Relaxed structures: Ta2W2CN3

In Ta2W2CN3, one W atom in 8 was replaced by Nb or Hf. All runs used one cell of 32 atoms, in which the atoms and the lattice relaxed.

Ta2W2CN3 (Cmm2), relaxed in LDA:
{"group": "Cmm2", "cell": {"a": 5.644, "b": 5.795, "c": 5.005}, "sites": [["C", "2b", 0, 0.5, 0.8251], ["N", "2a", 0, 0, 0.8307], ["N", "4e", 0, 0.2491, 0.3371], ["Ta", "4c", 0.25, 0.25, 0], ["W", "4d", 0.2495, 0.5, 0.5016]]}

Nb substituting for W in Ta2W2CN3 (Cmm2), 1 in 8, relaxed in LDA:
32
Lattice="0 5.6478 -5.0117 0 5.6494 5.0135 5.8027 0.0008 5.0126" pbc="T T T"
N 0.005 5.646 -4.161
N 1.43 5.633 -1.684
Ta 1.451 4.239 0
Ta 4.352 4.239 0
Ta 1.444 7.061 0.011
Ta 4.358 7.061 0.011
Ta 1.449 9.883 0.001
N 2.901 2.841 0.83
C 0.005 2.825 0.88
C 2.901 5.652 0.878
N 2.901 8.469 0.851
Nb 2.901 1.413 2.505
W 0.001 4.235 2.503
W 2.901 4.237 2.498
W 5.802 4.235 2.503
W 0.006 7.063 2.501
W 2.901 7.06 2.496
W 5.796 7.063 2.501
W 2.901 9.891 2.497
N 1.44 2.841 3.331
N 4.363 2.841 3.331
N 1.446 5.646 3.321
N 4.357 5.646 3.321
N 1.456 8.477 3.322
N 4.347 8.477 3.322
Ta 4.353 4.235 5.012
Ta 1.452 7.062 5.008
Ta 4.351 7.062 5.008
C 2.901 5.631 5.866
N 5.798 5.648 5.864
C 5.797 8.475 5.894
N 4.372 5.635 8.341

Hf substituting for W in Ta2W2CN3 (Cmm2), 1 in 8, relaxed in LDA:
32
Lattice="0 5.6594 -5.0181 0 5.6621 5.0212 5.8084 0.0014 5.0197" pbc="T T T"
N 0.007 5.656 -4.167
N 1.423 5.625 -1.685
Ta 1.453 4.249 0
Ta 4.355 4.249 0
Ta 1.442 7.076 0.025
Ta 4.366 7.076 0.025
Ta 1.451 9.902 0
N 2.904 2.866 0.823
C 0.008 2.833 0.884
C 2.904 5.668 0.88
N 2.904 8.483 0.854
Hf 2.904 1.417 2.514
W 0.002 4.244 2.513
W 5.807 4.244 2.513
W 2.904 4.251 2.502
W 0.015 7.079 2.502
W 2.904 7.076 2.498
W 5.793 7.079 2.502
W 2.904 9.909 2.501
N 1.434 2.869 3.338
N 4.374 2.869 3.338
N 1.448 5.657 3.325
N 4.361 5.657 3.325
N 1.458 8.495 3.327
N 4.351 8.495 3.327
Ta 4.358 4.243 5.018
Ta 1.449 7.077 5.011
Ta 4.359 7.077 5.011
C 2.904 5.622 5.857
N 5.801 5.659 5.872
C 5.801 8.496 5.905
N 4.385 5.628 8.354
